Relaxed structures: Ag3PO4

One point defect at a time was put into Ag3PO4: P vacancy; H interstitial. The perfect cell has 32 atoms. Its lattice was held, and the atoms relaxed.

A neutral P vacancy in Ag3PO4 (P-43n), 32-atom cell, relaxed in PBEsol (Quantum ESPRESSO):
{"group": "F23", "cell": {"a": 11.958}, "sites": [["Ag", "48h", 0.0078, 0.1361, 0.7536], ["O", "16e", 0.0756, 0.0756, 0.5756], ["O", "16e", 0.0757, 0.0757, 0.0757], ["O", "16e", 0.1547, 0.1547, 0.8453], ["O", "16e", 0.1739, 0.1739, 0.3261], ["P", "4a", 0, 0, 0], ["P", "4b", 0, 0, 0.5], ["P", "4c", 0.25, 0.25, 0.25]]}

A neutral H interstitial in Ag3PO4 (P-43n), 32-atom cell, spin-polarized, relaxed in PBEsol (Quantum ESPRESSO):
{"group": "I-4", "cell": {"a": 8.456, "c": 11.958}, "sites": [["Ag", "2a", 0, 0, 0], ["Ag", "2b", 0, 0, 0.5], ["Ag", "4e", 0, 0, 0.2652], ["Ag", "8g", 0.1136, 0.6181, 0.3593], ["Ag", "8g", 0.1256, 0.3496, 0.6261], ["H", "2c", 0, 0.5, 0.25], ["O", "8g", 0.0843, 0.262, 0.8102], ["O", "8g", 0.099, 0.7499, 0.0521], ["O", "8g", 0.1022, 0.737, 0.5307], ["O", "8g", 0.1172, 0.2228, 0.3037], ["P", "8g", 0.2365, 0.2584, 0.883]]}
